Relaxed structures: CaMgTeSO8

In CaMgTeSO8, every Mg atom was replaced by Mn or Zn. Each began in the structure of CaMgTeSO8, and the atoms and the lattice relaxed within its symmetry.

CaMnTeSO8 (P3m1), spin-polarized, unstable to distortion according to a learned potential, relaxed in PBEsol (VASP):
{"group": "P3m1", "cell": {"a": 5.496, "c": 6.572}, "sites": [["Ca", "1a", 0, 0, 0.0008], ["Mn", "1a", 0, 0, 0.5158], ["O", "1b", "1/3", "2/3", 0.9314], ["O", "1c", "2/3", "1/3", 0.0147], ["O", "3d", 0.151, 0.3021, 0.2965], ["O", "3d", 0.3676, 0.1838, 0.7167], ["S", "1c", "2/3", "1/3", 0.7902], ["Te", "1b", "1/3", "2/3", 0.2076]]}

CaZnTeSO8 (P3m1), unstable to distortion according to a learned potential, relaxed in PBEsol (VASP):
{"group": "P3m1", "cell": {"a": 5.449, "c": 6.552}, "sites": [["Ca", "1a", 0, 0, 0.9982], ["O", "1b", "1/3", "2/3", 0.9386], ["O", "1c", "2/3", "1/3", 0.0111], ["O", "3d", 0.1496, 0.2992, 0.2978], ["O", "3d", 0.3645, 0.1822, 0.7136], ["S", "1c", "2/3", "1/3", 0.7858], ["Te", "1b", "1/3", "2/3", 0.2148], ["Zn", "1a", 0, 0, 0.5173]]}

CaMnTeSO8 (P3m1), held on the lattice of CaMgTeSO8, spin-polarized, relaxed in r2SCAN (VASP):
{"group": "P3m1", "cell": {"a": 5.429, "c": 6.542}, "sites": [["Ca", "1a", 0, 0, 0.9992], ["Mn", "1a", 0, 0, 0.5183], ["O", "1b", "1/3", "2/3", 0.9282], ["O", "1c", "2/3", "1/3", 0.0176], ["O", "3d", 0.1526, 0.3052, 0.2936], ["O", "3d", 0.3676, 0.1838, 0.7197], ["S", "1c", "2/3", "1/3", 0.7933], ["Te", "1b", "1/3", "2/3", 0.2034]]}

CaMnTeSO8 (P3m1), held on the lattice of CaMgTeSO8, spin-polarized, relaxed in PBEsol (VASP):
{"group": "P3m1", "cell": {"a": 5.436, "c": 6.558}, "sites": [["Ca", "1a", 0, 0, 0.0004], ["Mn", "1a", 0, 0, 0.517], ["O", "1b", "1/3", "2/3", 0.9279], ["O", "1c", "2/3", "1/3", 0.0164], ["O", "3d", 0.1505, 0.3009, 0.2965], ["O", "3d", 0.3652, 0.1826, 0.7175], ["S", "1c", "2/3", "1/3", 0.7912], ["Te", "1b", "1/3", "2/3", 0.2049]]}
